Monoclinic CsCdTlP2 from first principles

CsCdTlP2 was derived from CsCdInP2 (C2/m) by replacing In by Tl.

How was it computed?
r2SCAN: meta-GGA DFT (VASP), gave the structure
HSE06: hybrid DFT (VASP), at the r2SCAN geometry
PBEsol: plane-wave DFT (VASP), relaxed for itself
PET-MAD-S 1.6: machine-learned potential, relaxed for itself

Computing times, on virtual CPUs of a shared Intel Xeon server
Method | k-points | One run
r2SCAN (VASP) | 8×8×4 | not given
r2SCAN (GPAW) | 8×8×4 | 12 min on 8 CPUs
PBEsol (VASP) | 8×8×4 | not given
r2SCAN+D3(BJ) (VASP) | 8×8×4 | not given
TASK (VASP) | 8×8×4 | not given
HSE06 (VASP) | 5×5×2 | not given
PET-MAD-S 1.6 | n/a | under 1 s on 1 CPU
One run is the wall time to compute the 10-atom cell from scratch, at fixed geometry with those k-points, plus any analysis of its bands, orbitals and charges, which differs between methods.

Spin-orbit coupling is left out of the properties listed below, though the crystal holds Tl. The formation energy's elemental references include orthorhombic P.

Where are the atoms?
Monoclinic, C2/m (No. 12), with a = 14.575 Å, b = 4.362 Å, c = 10.370 Å, β = 102.9°
P 4i (0.1198, 0, 0.7978), 4i (0.3580, 0, 0.5719)
Cd 4i (0.1610, 0, 0.5619)
Tl 4i (0.4722, 0, 0.2941)
Cs 4i (0.1724, 0, 0.1620)

What does the calculation predict?
Property | Method and value
Band gap (eV) | r2SCAN gives 0.33, HSE06 gives 0.65, PBEsol gives 0.15
Formation energy (eV/atom) | r2SCAN gives −0.225, PBEsol gives −0.129, PET-MAD-S 1.6 gives −0.247
Volume per atom (Å³) | r2SCAN gives 32.14, PBEsol gives 30.77, PET-MAD-S 1.6 gives 32.06
Bulk modulus (GPa) | PET-MAD-S 1.6 gives 22
Harmonic-mean electron mass (m_e) | r2SCAN gives 0.164
Harmonic-mean hole mass (m_e) | r2SCAN gives 0.48

In r2SCAN the gap is nearly direct; the valence edge is mainly P p; the conduction edge is mainly P p, P s and Tl s.

What is known of its stability?
At 0 K, PET-MAD-S 1.6 finds no imaginary vibration in a supercell of 40 atoms.